Monoclinic VNb2TaO8 from first principles

The starting structure is that of NbO2 (P4_2/mnm), with 1/4 of the Nb replaced by V and 1/4 of the Nb replaced by Ta in one ordered arrangement.

How was it computed?
We optimised the atoms and lattice with plane-wave PBE in VASP, keeping the symmetry. For comparison we relaxed it with the machine-learned potential MACE-MPA-0.

Computing times, on virtual CPUs of a shared server
Method | k-points | One run
PBE (VASP) | 7×11×3 | 3.2 min on 16 CPUs
MACE-MPA-0 | n/a | under 1 s on 1 CPU
One run is the wall time to compute the 12-atom cell from scratch, at fixed geometry with those k-points, plus any analysis of its bands, orbitals and charges, which differs between methods.

The density of states is a broadened average over interpolated bands, and can be 20% or more from the value at the Fermi level itself. PBE often misses the gap of magnetic compounds like this one. The spins were started parallel, and another order may lie lower.

Where are the atoms?
Monoclinic, P2/m (No. 10), with a = 4.843 Å, b = 2.961 Å, c = 9.709 Å, β = 90.2°
O 2m (0.701, 0, 0.098), 2n (0.214, 1/2, 0.145), 2m (0.297, 0, 0.399), 2n (0.207, 1/2, 0.646)
V 1e (1/2, 1/2, 0)
Nb 2m (0.012, 0, 0.764)
Ta 1h (1/2, 1/2, 1/2)

What is known of its stability?
At 0 K, MACE-MPA-0 finds a vibration that is very soft or unstable.

What does the calculation predict?
Formation energy (eV/atom): PBE gives −2.537
Volume per atom (Å³): PBE gives 11.60, MACE-MPA-0 gives 12.15
Bulk modulus (GPa): MACE-MPA-0 gives 154
Density of states within 0.4 eV of E_F (states/eV per atom): PBE gives 0.57

It has no band gap in PBE, and the states at the Fermi level are mainly V d and Nb d. In Quantum ESPRESSO, PBE converged to another spin state.